Crystal record: Hf4NbMoC5N (P1)

This crystal was built from Hf4NbMoN6 (Amm2; itself made from HfN by substitution) by replacing 83.3% of the N by C in an ordered pattern.

We optimised the atoms and lattice with plane-wave r2SCAN in our DFT code. We then ran the hybrid HISS+SOC (our DFT code) on the result. For comparison we relaxed it with the hybrid HSE06 (our DFT code) and PBEsol (our DFT code).

Computing times, on virtual CPUs of a shared AMD EPYC server
Method | k-points | One run
r2SCAN (our DFT code) | 6×7×7 | 2.8 min on 2 CPUs
r2SCAN (VASP) | 6×7×7 | not given
PBEsol (our DFT code) | 6×7×7 | 3.2 min on 1 CPU
r2SCAN+SOC (our DFT code) | 6×7×7 | 4.4 min on 6 CPUs
HISS+SOC (our DFT code) | 6×7×7 | 14 min on 16 CPUs
HSE06 (our DFT code) | 6×7×7 | 6.3 min on 8 CPUs
One run is the wall time to compute the 12-atom cell from scratch, at fixed geometry with those k-points, plus any analysis of its bands, orbitals and charges, which differs between methods.

The formation energy's elemental references include diamond-cubic C. HSE06 tends to make a metal's bands too wide and its moments too large, so a GGA is often nearer to measurement. HISS+SOC tends to make a metal's bands too wide and its moments too large, so a GGA is often nearer to measurement. HISS is a doubly range-separated hybrid on PBE, with exact exchange only at middle range. The density of states is a broadened average over interpolated bands, and can be 20% or more from the value at the Fermi level itself.

Property | r2SCAN | HSE06 | PBEsol | HISS+SOC
Formation energy (eV/atom) | −0.813 | −0.732 | −0.757 | n/a
Volume per atom (Å³) | 11.73 | 11.64 | 11.49 | n/a
Density of states within 0.4 eV of E_F (states/eV per atom) | 0.37 | 0.31 | 0.40 | 0.30

It has no band gap in r2SCAN. It has none in HISS+SOC or HSE06 either.

At 0 K, the machine-learned potential PET-MAD-S 1.6 finds no imaginary vibration at the zone centre. Its r2SCAN energy of mixing from Hf4NbMoN6 and Hf4NbMoC6 in the Amm2 structure is −4 meV/atom.

The crystal is triclinic (P1). Its primitive cell in extended XYZ format, in Å:
12
Lattice="5.3828 -0.0155 -0.0435 -0.0346 4.7576 2.7489 -0.0082 -4.7578 2.7491" pbc="T T T"
C 4.054 -0.016 -0.011
C 1.334 0.003 0.006
C 4.034 -1.512 2.704
C 1.318 -1.516 2.734
C 1.314 1.492 2.727
N 4.017 1.537 2.712
Nb 2.601 -0.006 3.695
Mo 0.058 -0.025 1.787
Hf 2.682 -3.15 3.655
Hf 5.358 3.128 1.795
Hf 5.327 1.58 4.515
Hf 2.643 3.14 3.637